Relaxed structures: In3Al2As3Sb2

In In3Al2As3Sb2, every As atom was replaced by N or P. Each began in the structure of In3Al2As3Sb2, and the atoms and the lattice relaxed within its symmetry.

In3Al2As3Sb2 (Imm2), relaxed in r2SCAN (VASP):
{"group": "Imm2", "cell": {"a": 4.332, "b": 4.332, "c": 30.546}, "sites": [["Al", "2b", 0, 0.5, 0.0483], ["Al", "2b", 0, 0.5, 0.2485], ["As", "2a", 0, 0, 0.0065], ["As", "2a", 0, 0, 0.4063], ["As", "2a", 0, 0, 0.5902], ["In", "2b", 0, 0.5, 0.4562], ["In", "2b", 0, 0.5, 0.6405], ["In", "2b", 0, 0.5, 0.8565], ["Sb", "2a", 0, 0, 0.1981], ["Sb", "2a", 0, 0, 0.7989]]}

In3Al2As3Sb2 (Imm2), relaxed in PBEsol (VASP):
{"group": "Imm2", "cell": {"a": 4.324, "b": 4.325, "c": 30.4}, "sites": [["Al", "2a", 0, 0, 0.2515], ["Al", "2a", 0, 0, 0.4517], ["As", "2b", 0, 0.5, 0.4097], ["As", "2b", 0, 0.5, 0.5937], ["As", "2b", 0, 0.5, 0.9936], ["In", "2a", 0, 0, 0.0438], ["In", "2a", 0, 0, 0.6435], ["In", "2a", 0, 0, 0.8594], ["Sb", "2b", 0, 0.5, 0.201], ["Sb", "2b", 0, 0.5, 0.8021]]}

In3Al2As3Sb2 (Imm2), relaxed in mBEEF (VASP):
{"group": "Imm2", "cell": {"a": 4.321, "b": 4.323, "c": 30.647}, "sites": [["Al", "2a", 0, 0, 0.2515], ["Al", "2a", 0, 0, 0.4514], ["As", "2b", 0, 0.5, 0.4092], ["As", "2b", 0, 0.5, 0.5942], ["As", "2b", 0, 0.5, 0.9936], ["In", "2a", 0, 0, 0.0441], ["In", "2a", 0, 0, 0.6443], ["In", "2a", 0, 0, 0.8587], ["Sb", "2b", 0, 0.5, 0.2014], ["Sb", "2b", 0, 0.5, 0.8017]]}

In3Al2N3Sb2 (Imm2), unstable to distortion according to a learned potential, relaxed in PBEsol (VASP):
{"group": "Imm2", "cell": {"a": 3.78, "b": 3.787, "c": 27.18}, "sites": [["Al", "2a", 0, 0, 0.0388], ["Al", "2a", 0, 0, 0.246], ["In", "2a", 0, 0, 0.4709], ["In", "2a", 0, 0, 0.6063], ["In", "2a", 0, 0, 0.8872], ["N", "2b", 0, 0.5, 0.0147], ["N", "2b", 0, 0.5, 0.429], ["N", "2b", 0, 0.5, 0.5649], ["Sb", "2b", 0, 0.5, 0.1819], ["Sb", "2b", 0, 0.5, 0.8102]]}

In3Al2P3Sb2 (Imm2), relaxed in r2SCAN (VASP):
{"group": "Imm2", "cell": {"a": 4.243, "b": 4.243, "c": 29.897}, "sites": [["Al", "2b", 0, 0.5, 0.0469], ["Al", "2b", 0, 0.5, 0.2484], ["In", "2b", 0, 0.5, 0.4579], ["In", "2b", 0, 0.5, 0.6361], ["In", "2b", 0, 0.5, 0.8607], ["P", "2a", 0, 0, 0.0069], ["P", "2a", 0, 0, 0.4093], ["P", "2a", 0, 0, 0.587], ["Sb", "2a", 0, 0, 0.196], ["Sb", "2a", 0, 0, 0.8008]]}

In3Al2P3Sb2 (Imm2), relaxed in PBEsol (VASP):
{"group": "Imm2", "cell": {"a": 4.233, "b": 4.233, "c": 29.719}, "sites": [["Al", "2b", 0, 0.5, 0.0468], ["Al", "2b", 0, 0.5, 0.2484], ["In", "2b", 0, 0.5, 0.458], ["In", "2b", 0, 0.5, 0.6358], ["In", "2b", 0, 0.5, 0.8609], ["P", "2a", 0, 0, 0.0068], ["P", "2a", 0, 0, 0.4094], ["P", "2a", 0, 0, 0.587], ["Sb", "2a", 0, 0, 0.1957], ["Sb", "2a", 0, 0, 0.8011]]}

In3Al2P3Sb2 (Imm2), relaxed in TM (VASP):
{"group": "Imm2", "cell": {"a": 4.225, "b": 4.225, "c": 29.669}, "sites": [["Al", "2a", 0, 0, 0.0469], ["Al", "2a", 0, 0, 0.2482], ["In", "2a", 0, 0, 0.4584], ["In", "2a", 0, 0, 0.6355], ["In", "2a", 0, 0, 0.8609], ["P", "2b", 0, 0.5, 0.0074], ["P", "2b", 0, 0.5, 0.4097], ["P", "2b", 0, 0.5, 0.5865], ["Sb", "2b", 0, 0.5, 0.1957], ["Sb", "2b", 0, 0.5, 0.8008]]}

In3Al2P3Sb2 (Imm2), relaxed in mBEEF (VASP):
{"group": "Imm2", "cell": {"a": 4.237, "b": 4.237, "c": 29.906}, "sites": [["Al", "2a", 0, 0, 0.047], ["Al", "2a", 0, 0, 0.2484], ["In", "2a", 0, 0, 0.4578], ["In", "2a", 0, 0, 0.6363], ["In", "2a", 0, 0, 0.8605], ["P", "2b", 0, 0.5, 0.0068], ["P", "2b", 0, 0.5, 0.4091], ["P", "2b", 0, 0.5, 0.5872], ["Sb", "2b", 0, 0.5, 0.196], ["Sb", "2b", 0, 0.5, 0.8009]]}

In3Al2P3Sb2 (Imm2), held on the lattice of In3Al2As3Sb2, relaxed in r2SCAN (VASP):
{"group": "Imm2", "cell": {"a": 4.332, "b": 4.332, "c": 30.546}, "sites": [["Al", "2a", 0, 0, 0.0469], ["Al", "2a", 0, 0, 0.2484], ["In", "2a", 0, 0, 0.4577], ["In", "2a", 0, 0, 0.6365], ["In", "2a", 0, 0, 0.8605], ["P", "2b", 0, 0.5, 0.0066], ["P", "2b", 0, 0.5, 0.4091], ["P", "2b", 0, 0.5, 0.5873], ["Sb", "2b", 0, 0.5, 0.1961], ["Sb", "2b", 0, 0.5, 0.8008]]}

In3Al2P3Sb2 (Imm2), held on the lattice of In3Al2As3Sb2, relaxed in PBEsol (VASP):
{"group": "Imm2", "cell": {"a": 4.324, "b": 4.325, "c": 30.4}, "sites": [["Al", "2b", 0, 0.5, 0.2515], ["Al", "2b", 0, 0.5, 0.4531], ["In", "2b", 0, 0.5, 0.0422], ["In", "2b", 0, 0.5, 0.6393], ["In", "2b", 0, 0.5, 0.8638], ["P", "2a", 0, 0, 0.4127], ["P", "2a", 0, 0, 0.5908], ["P", "2a", 0, 0, 0.9935], ["Sb", "2a", 0, 0, 0.1989], ["Sb", "2a", 0, 0, 0.8042]]}
